Orthorhombic BaNiSTe from first principles

This crystal was built from BaCrSTe (Pmm2; itself made from BaNiS2 by substitution) by replacing Cr by Ni.

Method
We optimised the atoms and lattice with plane-wave PBEsol in GPAW, keeping the symmetry. For comparison we relaxed it with the machine-learned potential PET-OMat-S.

Computing times, on virtual CPUs of a shared server
Method | k-points | One run
PBEsol (GPAW) | 8×9×4 | 1.9 min on 8 CPUs
r2SCAN (VASP) | 8×9×4 | not given
PET-OMat-S | n/a | under 1 s on 1 CPU
One run is the wall time to compute the 8-atom cell from scratch, at fixed geometry with those k-points, plus any analysis of its bands, orbitals and charges, which differs between methods.

A machine-learned potential finds that this structure, once disturbed, distorts and gains at least 25 meV per atom. The density of states is a broadened average over interpolated bands, and can be 20% or more from the value at the Fermi level itself. The properties listed below are for a state with no moment on Ni. The formation energy's elemental references include the S8 molecule.

Properties
Property | PBEsol | PET-OMat-S
Formation energy (eV/atom) | −1.020 | −0.971
Volume per atom (Å³) | 24.81 | 26.25
Density of states at E_F (states/eV per atom) | 0.59 | n/a

It has no band gap in PBEsol, and the states at the Fermi level are mainly Ni d.

Stability
At 0 K, PET-OMat-S finds it unstable, with imaginary vibration at the zone centre (down to 115i cm⁻¹).

Structure
data_BaNiSTe
_symmetry_space_group_name_H-M 'Pmm2'
_symmetry_Int_Tables_number 25
_cell_length_a 4.543
_cell_length_b 4.657
_cell_length_c 9.379
_cell_angle_alpha 90
_cell_angle_beta 90
_cell_angle_gamma 90
loop_
_atom_site_label
_atom_site_fract_x
_atom_site_fract_y
_atom_site_fract_z
S1 0.5 0.5 0.4937
S2 0.5 0 0.1606
Ni1 0 0.5 0.5877
Ni2 0.5 0 0.3966
Te1 0 0 0.5001
Te2 0 0.5 0.8579
Ba1 0.5 0 0.7916
Ba2 0 0.5 0.2119